Crystal record: PbSnSe3 (P4/mbm)

PbSnSe3 was derived from CaZrO3 (P4/mbm) by replacing Zr by Sn, then replacing Ca by Pb, then replacing O by Se.

The geometry is from r2SCAN (VASP, 520 eV cutoff) under symmetry constraints. Single-point runs followed with vdW-DF3-opt2 (Quantum ESPRESSO). Values from PBEsol (VASP) and the machine-learned potential MACE-MPA-0 follow a separate relaxation.

Computing times, on virtual CPUs of a shared AMD EPYC server
Method | k-points | One run
r2SCAN (VASP) | 5×5×7 | not given
r2SCAN (GPAW) | 5×5×7 | 3.8 min on 8 CPUs
PBEsol (VASP) | 5×5×7 | not given
vdW-DF3-opt2 (Quantum ESPRESSO) | 5×5×7 | not given
rSCAN (VASP) | 5×5×7 | not given
HSE06 (VASP) | 3×3×4 | not given
MACE-MPA-0 | n/a | under 1 s on 1 CPU
One run is the wall time to compute the 10-atom cell from scratch, at fixed geometry with those k-points, plus any analysis of its bands, orbitals and charges, which differs between methods.

A machine-learned potential finds that this structure, once disturbed, distorts and gains at least 108 meV per atom. vdW-DF3-opt2 is a nonlocal van der Waals functional of the third generation, whose exchange and kernel were fitted together to molecular dimers. The density of states is a broadened average over interpolated bands, and can be 20% or more from the value at the Fermi level itself.

The crystal is tetragonal (P4/mbm). Its primitive cell in POSCAR format:
PbSnSe3
1.0
7.0704 0 0
0 7.0704 0
0 0 5.5465
Se Pb Sn
6 2 2
Direct
0 0 0.5
0.5 0.5 0.5
0.1623 0.6623 0
0.8377 0.3377 0
0.3377 0.1623 0
0.6623 0.8377 0
0 0.5 0.5
0.5 0 0.5
0 0 0
0.5 0.5 0

Method | Formation energy (eV/atom) | Volume per atom (Å³) | Density of states at E_F (states/eV per atom)
r2SCAN | −0.280 | 27.73 | 0.27
PBEsol | −0.215 | 27.57 | 0.31
MACE-MPA-0 | −0.239 | 28.65 | n/a
vdW-DF3-opt2 | n/a | n/a | 0.39

It has no band gap in r2SCAN, and the states at the Fermi level are mainly Se p.

At 0 K, MACE-MPA-0 finds it unstable against strain.